Relaxed structures: In2GaSb3

Films of In2GaSb3 with (100) faces were cut to different thicknesses. Each has the bulk's composition, and bare surfaces. Indices refer to the conventional cell of the ordered crystal (I-4m2). On the cubic axes of the simpler crystal in which Ga and In aren't told apart, (100) is of the type {110}. The in-plane lattice was held at the bulk's, and all atoms relaxed.

The (100) surface of In2GaSb3 (I-4m2), 4.5 Å film, relaxed in PBEsol (VASP):
12
Lattice="4.5281 0 0 0 19.0869 0 0 0 15.2589" pbc="T T F"
Sb 0 4.561 6.147
Sb 0 17.375 6.135
Sb 0 10.728 6.268
In 2.264 3.394 7.305
In 2.264 16.214 7.301
Ga 2.264 9.761 7.361
Ga 0 0.218 7.898
In 0 6.67 7.958
In 0 12.937 7.954
Sb 2.264 1.184 8.991
Sb 2.264 7.832 9.124
Sb 2.264 14.104 9.112

The (100) surface of In2GaSb3 (I-4m2), 6.8 Å film, relaxed in PBEsol (VASP):
18
Lattice="4.5281 0 0 0 19.0869 0 0 0 17.5179" pbc="T T F"
Sb 0 4.856 6.157
Sb 0 10.984 6.217
Sb 0 17.738 6.289
In 2.264 3.406 6.956
Ga 2.264 9.79 7.039
In 2.264 16.245 7.022
Sb 2.264 1.249 8.759
In 0 6.002 8.759
Sb 2.264 7.792 8.759
In 0 12.23 8.759
Sb 2.264 14.032 8.759
Ga 0 18.756 8.759
Ga 2.264 9.79 10.479
In 2.264 16.245 10.496
In 2.264 3.406 10.562
Sb 0 17.738 11.229
Sb 0 10.984 11.301
Sb 0 4.856 11.361

The (100) surface of In2GaSb3 (I-4m2), 9.0 Å film, relaxed in PBEsol (VASP):
24
Lattice="4.5281 0 0 0 19.0869 0 0 0 19.7768" pbc="T T F"
Sb 0 4.887 6.162
Sb 0 10.902 6.176
Sb 0 17.719 6.234
In 2.264 3.514 7.074
Ga 2.264 9.787 7.1
In 2.264 16.306 7.069
In 0 12.435 8.565
Ga 0 18.947 8.597
In 0 6.229 8.659
Sb 2.264 1.328 8.823
Sb 2.264 14.107 8.787
Sb 2.264 7.903 8.949
Sb 0 17.447 10.828
Sb 0 4.564 10.99
Sb 0 10.871 10.953
In 2.264 15.772 11.118
In 2.264 2.892 11.211
Ga 2.264 9.403 11.18
Ga 0 0.244 12.677
In 0 6.763 12.707
In 0 13.057 12.703
Sb 2.264 8.176 13.542
Sb 2.264 1.359 13.6
Sb 2.264 14.431 13.614
